Tetragonal Au2AsPS8 from first principles

Au2AsPS8 was modelled from AuAsO4 (I-4) by replacing 50% of the As by P in an ordered pattern, then replacing O by S.

The geometry is from PBEsol (VASP, 520 eV cutoff) under symmetry constraints. Single-point runs followed with the hybrid HSE06 (VASP). Values from the machine-learned potential MACE-MPA-0 follow a separate relaxation.

Computing times, on virtual CPUs of a shared Intel Xeon server
Method | k-points | One run
PBEsol (VASP) | 5×3×3 | not given
r2SCAN (GPAW) | 5×3×3 | 12 min on 4 CPUs
TM (VASP) | 5×3×3 | not given
MN12-SX (VASP) | 3×2×2 | not given
HSE06 (VASP) | 4×3×3 | not given
MACE-MPA-0 | n/a | under 1 s on 1 CPU
One run is the wall time to compute the 12-atom cell from scratch, at fixed geometry with those k-points, plus any analysis of its bands, orbitals and charges, which differs between methods. Semilocal runs correct the energies, forces and stresses of HSE06 (VASP) for a coarse k-mesh, and a single run's time leaves them out.

The formation energy's elemental references include orthorhombic P and the S8 molecule. The HSE06 k-mesh is coarse, which can put its gap about 0.1 eV off.

The crystal is tetragonal (P-4). Its primitive cell in extended XYZ format, in Å:
12
Lattice="0 0 5.5787 -6.7901 0 0 0 -6.7901 0" pbc="T T T"
S -4.715 -5.681 0.017
S -1.28 -2.332 2.652
S -4.504 -1.32 2.773
S -1.063 -4.675 0.137
S -5.51 -4.458 2.652
S -2.075 -1.109 0.017
S -5.727 -2.115 0.137
S -2.286 -5.47 2.773
P 0 -3.395 1.395
As -3.395 0 4.184
Au 0 0 0.059
Au -3.395 -3.395 2.73

As has 4 S at 2.23 Å; P has 4 S at 2.09 Å; Au has 4 S at 2.35 to 2.37 Å.

Property | Method and value
Band gap (eV) | PBEsol gives 0.61, HSE06 gives 1.38
Formation energy (eV/atom) | PBEsol gives 0.020, MACE-MPA-0 gives 0.052
Volume per atom (Å³) | PBEsol gives 21.43, MACE-MPA-0 gives 23.21
Bulk modulus (GPa) | MACE-MPA-0 gives 17
Harmonic-mean electron mass (m_e) | PBEsol gives 1.271
Harmonic-mean hole mass (m_e) | PBEsol gives 1.18

In PBEsol the gap is indirect; the valence edge is mainly S p; the conduction edge is mainly S p and Au d.

At 0 K, MACE-MPA-0 finds no imaginary vibration at the zone centre.